Relaxed structures: InAl2P2As

One point defect at a time was put into InAl2P2As: As vacancy; In vacancy; As-on-In antisite. The perfect cell has 30 atoms. Its lattice was held, and the atoms relaxed.

A neutral As vacancy in InAl2P2As (Imm2), 30-atom cell, spin-polarized, relaxed in PBEsol (GPAW):
29
Lattice="-6.0006 -6.0203 -2.8317 -6.0006 6.0203 -2.8317 8.0008 0 -5.6634" pbc="T T T"
As -4.083 0 -10.056
In -1.995 0 -8.475
In -6.142 0 -8.42
P -5.996 -2.163 -6.989
P -1.986 -2.106 -7.017
P 2.016 -2.083 -6.989
P -1.986 2.106 -7.017
P 2.016 2.083 -6.989
P -5.996 2.163 -6.989
Al -8.024 -2.093 -5.69
Al -3.973 -2.079 -5.663
Al 0.008 -2.068 -5.725
Al 4.012 -2.036 -5.671
Al 4.012 2.036 -5.671
Al -8.024 2.093 -5.69
Al -3.973 2.079 -5.663
Al 0.008 2.068 -5.725
As -7.917 0 -4.405
As -3.716 0 -4.359
As 3.727 0 -4.304
P -4.034 -3.921 -4.178
P -4.034 3.921 -4.178
Al -6.028 -3.91 -2.854
Al -6.028 3.91 -2.854
In -5.838 0 -2.802
In -1.479 0 -2.838
In 1.463 0 -2.824
P -2.007 -2.088 -1.357
P -2.007 2.088 -1.357

A neutral In vacancy in InAl2P2As (Imm2), 30-atom cell, relaxed in PBEsol (GPAW):
29
Lattice="-6.0006 -6.0203 -2.8317 -6.0006 6.0203 -2.8317 8.0008 0 -5.6634" pbc="T T T"
As -3.998 0 -10.064
In -1.905 0 -8.46
In -6.08 0 -8.448
P -1.966 -2.153 -7.071
P -1.966 2.153 -7.071
P -5.967 -2.108 -6.99
P 1.988 -2.083 -6.981
P -5.967 2.108 -6.99
P 1.988 2.083 -6.981
Al 4.038 -2.044 -5.751
Al 4.038 2.044 -5.751
Al -7.984 -2.147 -5.669
Al -3.914 -2.074 -5.7
Al -0.051 -2.047 -5.67
Al -0.051 2.047 -5.67
Al -7.984 2.147 -5.669
Al -3.914 2.074 -5.7
As -7.8 0 -4.403
As 3.784 0 -4.362
As -3.398 0 -4.35
As -0.613 0 -4.305
P -4.033 -3.883 -4.145
P -4.033 3.883 -4.145
Al -6.089 -3.91 -2.873
Al -6.089 3.91 -2.873
In -5.696 0 -2.76
In 1.673 0 -2.7
P -2.01 -1.989 -1.422
P -2.01 1.989 -1.422

A neutral As-on-In antisite in InAl2P2As (Imm2), 30-atom cell, relaxed in PBEsol (GPAW):
30
Lattice="-6.0006 -6.0203 -2.8317 -6.0006 6.0203 -2.8317 8.0008 0 -5.6634" pbc="T T T"
As -3.998 0 -10.085
In -6.006 0 -8.444
In -1.981 0 -8.447
In 2.035 0 -8.41
P -5.991 -2.102 -6.999
P -1.998 -2.113 -7.014
P 1.996 -2.115 -6.992
P -5.991 2.102 -6.999
P -1.998 2.113 -7.014
P 1.996 2.115 -6.992
Al -7.998 -2.072 -5.697
Al -3.98 -2.095 -5.691
Al -0.015 -2.103 -5.691
Al 4.005 -2.089 -5.698
Al -7.998 2.072 -5.697
Al -3.98 2.095 -5.691
Al -0.015 2.103 -5.691
Al 4.005 2.089 -5.698
As -7.959 0 -4.409
As -3.931 0 -4.388
As -0.074 0 -4.405
As 3.966 0 -4.406
P -4.006 -3.907 -4.17
P -4.006 3.907 -4.17
Al -6.015 -3.923 -2.867
Al -6.015 3.923 -2.867
In 1.952 0 -2.76
As -1.996 0 -2.746
P -2.006 -2.171 -1.343
P -2.006 2.171 -1.343
